Crystal record: C10H4Cl2N4Te4 (P21/c)

This crystal was modelled from C10H4Cl2N4S4 (P21/c) by replacing S by Te.

VASP relaxed the cell in HSE06+D3, with PBE PAW potentials (H, C, N, Cl, Te_GW), a 520 eV cutoff, Gaussian smearing of 0.02 eV, 25% exact exchange screened at 0.2 1/Å, and energies, forces and stresses corrected to twice the k-points along each axis by r2SCAN's change. A copy was also relaxed with r2SCAN+D3(BJ) (our DFT code).

Computing times, on virtual CPUs of a shared AMD EPYC server
Method | k-points | One run
HSE06+D3 (VASP) | 4×1×2 | not given
r2SCAN+D3(BJ) (our DFT code) | 7×1×3 | 91 s on 2 CPUs
r2SCAN+D3(BJ)-ATM (our DFT code) | 7×1×3 | 55 s on 2 CPUs
B3PW91 (VASP) | 4×1×2 | not given
One run is the wall time to compute the 48-atom cell from scratch, at fixed geometry with those k-points, plus any analysis of its bands, orbitals and charges, which differs between methods. Semilocal runs correct the energies, forces and stresses of HSE06+D3 (VASP) for a coarse k-mesh, and a single run's time leaves them out.

An atom moved by 0.8 Å as the cell relaxed, so its bonds may not be those that it was built with. Spin-orbit coupling is left out of the properties listed below, though the crystal holds Te. The formation energy's elemental references include diamond-cubic C. HSE06+D3 (VASP): In tests on layered crystals, this functional mostly had a layer's own lattice within 1%, but put the layers 2 to 3% too far apart. The HSE06+D3 k-mesh is coarse, which can put its gap about 0.05 eV off.

data_C10H4Cl2N4Te4
_symmetry_space_group_name_H-M 'P21/c'
_symmetry_Int_Tables_number 14
_cell_length_a 4.571
_cell_length_b 24.824
_cell_length_c 8.104
_cell_angle_alpha 90
_cell_angle_beta 121.26
_cell_angle_gamma 90
loop_
_atom_site_label
_atom_site_fract_x
_atom_site_fract_y
_atom_site_fract_z
H1 0.4661 0.0637 0.0757
H2 0.4946 0.0084 0.3353
C1 0.033 0.8504 0.432
C2 0.0175 0.8843 0.2771
C3 0.256 0.037 0.0439
C4 0.0211 0.9673 0.1462
C5 0.2764 0.0051 0.1896
N1 0.0422 0.935 0.2921
N2 0.9146 0.3003 0.0449
Te1 0.04 0.3406 0.466
Te2 0.1173 0.7516 0.2602
Cl1 0.0227 0.1132 0.4025

Band gap (eV): HSE06+D3 gives 1.63, r2SCAN+D3(BJ) gives 0.69
Formation energy (eV/atom): r2SCAN+D3(BJ) gives 0.156
Volume per atom (Å³): HSE06+D3 gives 16.38, r2SCAN+D3(BJ) gives 15.76

In HSE06+D3 the valence edge is mainly Te p; the conduction edge is mainly Te p.

At 0 K, rVV10 in our DFT code finds a vibration that is very soft or unstable. In r2SCAN+D3(BJ) it is unstable against its elements.